Crystal record: KLiBr2 (Cmcm)

The starting structure is a calculated one, made by putting other elements into a structure from the Materials Project or the Crystallography Open Database and relaxing it with the learned potential PET-OMat.

Method
Structure relaxed by HSE06 in the program VASP. Relaxed separately: r2SCAN (VASP) and the machine-learned potential PET-MAD-S 1.6.

Computing times, on virtual CPUs of a shared Intel Xeon server
Method | k-points | One run
HSE06 (VASP) | 3×3×2 | 6.9 min on 2 CPUs
r2SCAN (VASP) | 6×6×3 | 3.1 min on 2 CPUs
mBEEF (VASP) | 6×6×3 | 14 min on 1 CPU
PET-MAD-S 1.6 | n/a | under 1 s on 1 CPU
One run is the wall time to compute the 8-atom cell from scratch, at fixed geometry with those k-points, plus any analysis of its bands, orbitals and charges, which differs between methods. Semilocal runs correct the energies, forces and stresses of HSE06 (VASP) for a coarse k-mesh, and a single run's time leaves them out.

The formation energy's elemental references include the Br2 molecule. The HSE06 k-mesh is coarse, which can put its gap about 0.1 eV off.

Structure
The crystal is orthorhombic (Cmcm). Its primitive cell in JSON:
{"lattice_angstrom": [[2.1456, -7.3448, 0.0], [2.1456, 7.3448, 0.0], [0.0, 0.0, 7.6225]], "species": ["Li", "Li", "K", "K", "Br", "Br", "Br", "Br"], "fractional": [[0.8869, 0.1131, 0.75], [0.1131, 0.8869, 0.25], [0.6213, 0.3787, 0.75], [0.3787, 0.6213, 0.25], [0.0, 0.0, 0.5], [0.0, 0.0, 0.0], [0.2957, 0.7043, 0.75], [0.7043, 0.2957, 0.25]]}

Properties
Method | Band gap (eV) | Formation energy (eV/atom) | Volume per atom (Å³) | Harmonic-mean electron mass (m_e)
HSE06 | 5.56 | −1.822 | 30.03 | n/a
r2SCAN | 5.14 | −1.962 | 29.38 | 0.388
PET-MAD-S 1.6 | n/a | −1.963 | 29.53 | n/a

In HSE06 the gap is direct; the valence edge is mainly Br p; the conduction edge is mainly Br s and K s.

Stability
At 0 K, PBEsol in the program GPAW finds it unstable, with imaginary vibration at the zone centre (down to 29i cm⁻¹).